Crystal record: Zr2TiRh (P4/mmm)

This crystal was modelled from Zr2TiCu (P4/mmm) by replacing Cu by Rh.

We optimised the atoms and lattice with plane-wave r2SCAN, keeping the symmetry. For comparison we relaxed it with the hybrid HSE06.

Computing times, on virtual CPUs of a shared Intel Xeon server
Method | k-points | One run
r2SCAN | 12×12×5 | 65 s on 1 CPU
r2SCAN+rVV10 | 12×12×5 | 41 s on 1 CPU
HSE06 | 10×10×4 | 2.3 min on 2 CPUs
One run is the wall time to compute the 4-atom cell from scratch, at fixed geometry with those k-points, plus any analysis of its bands, orbitals and charges, which differs between methods.

A machine-learned potential finds that this structure, once disturbed, distorts and gains at least 7 meV per atom. The plasma energy is the unscreened one, from the bands' slopes on the Fermi surface, which was sampled on a fine grid of its own, and not on the k-mesh. It is not the plasmon's energy, which is shifted by transitions between bands. Among metals that have been measured, Drude fits to optical data mostly come within 10% of such values for simple and noble metals. They are up to about 40% lower for transition metals and their compounds, and lower still for strongly correlated ones. The mean over directions is a root mean square. The product ρλ of resistivity and mean free path follows from the Fermi surface alone, which was sampled on a fine grid of its own, and not on the k-mesh. It assumes one mean free path λ for all electrons, and gives neither ρ nor λ by itself. The smaller it is, the less resistivity a thin film's or wire's surfaces add. As a guide to real films it is rough: among metals that have been measured, fits to resistivity against thickness match it for some, and are larger for most, at times tenfold. The mean over directions is a harmonic one. HSE06 tends to make a metal's bands too wide and its moments too large, so a GGA is often nearer to measurement.

{"space_group": "P4/mmm (No. 123)", "abc_angstrom": [3.293, 3.293, 6.941], "angles": [90, 90, 90], "sites": [["Ti", "1c", 0.5, 0.5, 0], ["Rh", "1d", 0.5, 0.5, 0.5], ["Zr", "2g", 0, 0, 0.2661]]}

Property | Method and value
Formation energy (eV/atom) | r2SCAN gives −0.415, HSE06 gives −0.457
Volume per atom (Å³) | r2SCAN gives 18.81, HSE06 gives 18.70
Drude plasma energy (mean over directions), in eV | r2SCAN gives 3.97
Resistivity times mean free path, ρλ (mean over directions), in 10⁻¹⁶ Ω m² | r2SCAN gives 9.6

It has no band gap in r2SCAN, and the states at the Fermi level are mainly Zr d and Ti d. It has none in HSE06 either.

At 0 K, PBEsol in a DFT program finds no imaginary vibration at the zone centre, though the machine-learned potential PET-OMat-S finds it unstable, with imaginary vibration in a supercell of 64 atoms (down to 88i cm⁻¹).